Relaxed structures: SmZn2Al2

Films of SmZn2Al2 with (100) faces were cut to different thicknesses. Each has the bulk's composition, and bare surfaces. The in-plane lattice was held at the bulk's, and all atoms relaxed.

The (100) surface of SmZn2Al2 (I4/mmm), 4.1 Å film, spin-polarized, not the ground state, relaxed in PBEsol:
10
Lattice="10.9264 0 0 0 4.1479 0 0 0 15.074" pbc="T T F"
Zn 1.226 2.074 6.381
Zn 9.7 2.074 6.381
Al 2.779 0 6.618
Al 8.148 0 6.618
Sm 5.463 2.074 6.747
Sm 0 0 8.327
Al 2.684 2.074 8.456
Al 8.242 2.074 8.456
Zn 4.237 0 8.693
Zn 6.69 0 8.693

The (100) surface of SmZn2Al2 (I4/mmm), 6.2 Å film, spin-polarized, not the ground state, relaxed in PBEsol:
15
Lattice="10.9264 0 0 0 4.1479 0 0 0 17.1481" pbc="T T F"
Al 2.766 0 6.543
Al 8.161 0 6.543
Zn 1.222 2.074 6.491
Sm 5.463 2.074 6.496
Zn 9.704 2.074 6.491
Sm 0 0 8.574
Zn 4.274 0 8.574
Zn 6.652 0 8.574
Al 2.771 2.074 8.574
Al 8.155 2.074 8.574
Al 2.766 0 10.605
Al 8.161 0 10.605
Zn 1.222 2.074 10.657
Sm 5.463 2.074 10.652
Zn 9.704 2.074 10.657

The (100) surface of SmZn2Al2 (I4/mmm), 8.3 Å film, spin-polarized, not the ground state, relaxed in PBEsol:
20
Lattice="10.9264 0 0 0 4.1479 0 0 0 19.2221" pbc="T T F"
Zn 1.254 2.074 6.428
Zn 9.673 2.074 6.428
Sm 5.463 2.074 6.539
Al 2.803 0 6.55
Al 8.124 0 6.55
Sm 0 0 8.443
Zn 4.263 0 8.622
Zn 6.663 0 8.622
Al 2.753 2.074 8.558
Al 8.173 2.074 8.558
Zn 1.2 2.074 10.6
Zn 9.727 2.074 10.6
Al 2.71 0 10.664
Al 8.216 0 10.664
Sm 5.463 2.074 10.779
Sm 0 0 12.684
Al 2.661 2.074 12.672
Al 8.266 2.074 12.672
Zn 4.21 0 12.794
Zn 6.717 0 12.794
